Nb2CoSi2 (Immm)

Nb2CoSi2 was derived from Nb2NiSi2 (Immm) by replacing Ni by Co.

Method
r2SCAN: meta-GGA DFT (our DFT code), gave the structure
HSE06: hybrid DFT (our DFT code), relaxed for itself

Computing times, on virtual CPUs of a shared AMD EPYC server
Method | k-points | One run
r2SCAN (our DFT code) | 13×13×13 | 93 s on 1 CPU
MS-PBEl (VASP) | 13×13×13 | not given
HISS (our DFT code) | 11×11×11 | 41 s on 8 CPUs
HSE06 (our DFT code) | 11×11×11 | 37 s on 8 CPUs
One run is the wall time to compute the 5-atom cell from scratch, at fixed geometry with those k-points, plus any analysis of its bands, orbitals and charges, which differs between methods.

The properties listed below are for a state with no moment on Co. The plasma energy is the unscreened one, from the bands' slopes on the Fermi surface, which was sampled on a fine grid of its own, and not on the k-mesh. It is not the plasmon's energy, which is shifted by transitions between bands. Among metals that have been measured, Drude fits to optical data mostly come within 10% of such values for simple and noble metals. They are up to about 40% lower for transition metals and their compounds, and lower still for strongly correlated ones. The mean over directions is a root mean square. The resistivity is only the part that phonons cause in a perfect, ordered crystal, by the Boltzmann equation with harmonic phonons and no thermal expansion. In tests, half of 74 compounds measured 1.1 to 2 times r2SCAN's value, or 1.2 to 2.1 times PBEsol's, in part from their defects. A quarter measured more, carbides often several times as much, and a few about a third less than was computed. The mean over directions is the inverse of the mean conductivity, and is near a polycrystal's value. HSE06 tends to make a metal's bands too wide and its moments too large, so a GGA is often nearer to measurement.

Properties
Property | r2SCAN | HSE06
Formation energy (eV/atom) | −0.694 | −0.666
Volume per atom (Å³) | 14.02 | 13.85
Resistivity from phonons at 300 K (mean over directions), in μΩ cm | 29.7 | n/a
Drude plasma energy (mean over directions), in eV | 3.66 | n/a

It has no band gap in r2SCAN, and the states at the Fermi level are mainly Nb d and Co d. It has none in HISS or HSE06 either.

Stability
At 0 K, r2SCAN finds no imaginary vibration in a supercell of 320 atoms.

Structure
The crystal is orthorhombic (Immm). Its primitive cell in fractional coordinates:
a, b, c = 4.965, 4.965, 4.965 Å; α, β, γ = 137.61°, 119.22°, 76.9°
Si 0.2633 0 0.2633
Si 0.7367 0 0.7367
Co 0 0.5 0.5
Nb 0.2984 0.2984 0
Nb 0.7016 0.7016 0